Tetragonal LaGe2TaO6 from first principles

LaGe2TaO6 was built from ScGe2TaO6 (P4/mmm; itself made from PbHfO3 by substitution) by replacing Sc by La.

How was it computed?
We optimised the atoms and lattice with plane-wave PBEsol in VASP, keeping the symmetry. For comparison we relaxed it with the machine-learned potential SevenNet-l3i5.

Computing times, on virtual CPUs of a shared server
Method | k-points | One run
PBEsol (VASP) | 8×8×4 | 4 min on 1 CPU
SevenNet-l3i5 | n/a | under 1 s on 1 CPU
One run is the wall time to compute the 10-atom cell from scratch, at fixed geometry with those k-points, plus any analysis of its bands, orbitals and charges, which differs between methods.

A machine-learned potential finds that this structure, once disturbed, distorts and gains at least 700 meV per atom. The density of states is a broadened average over interpolated bands, and can be 20% or more from the value at the Fermi level itself.

Where are the atoms?
The crystal is tetragonal (P4/mmm). Its primitive cell in extended XYZ format, in Å:
10
Lattice="4.2346 0 0 0 4.2346 0 0 0 8.5189" pbc="T T T"
O 2.117 2.117 6.608
O 0 2.117 0
O 2.117 0 0
O 2.117 2.117 1.911
O 0 2.117 4.259
O 2.117 0 4.259
La 2.117 2.117 4.259
Ge 0 0 6.239
Ge 0 0 2.279
Ta 2.117 2.117 0

What is known of its stability?
At 0 K, SevenNet-l3i5 finds it unstable, with imaginary vibration at the zone centre (down to 242i cm⁻¹).

What does the calculation predict?
Formation energy (eV/atom): PBEsol gives −1.581, SevenNet-l3i5 gives −1.587
Volume per atom (Å³): PBEsol gives 15.28, SevenNet-l3i5 gives 15.69
Density of states at E_F (states/eV per atom): PBEsol gives 0.28

It has no band gap in PBEsol, and the states at the Fermi level are mainly O p and Ge p.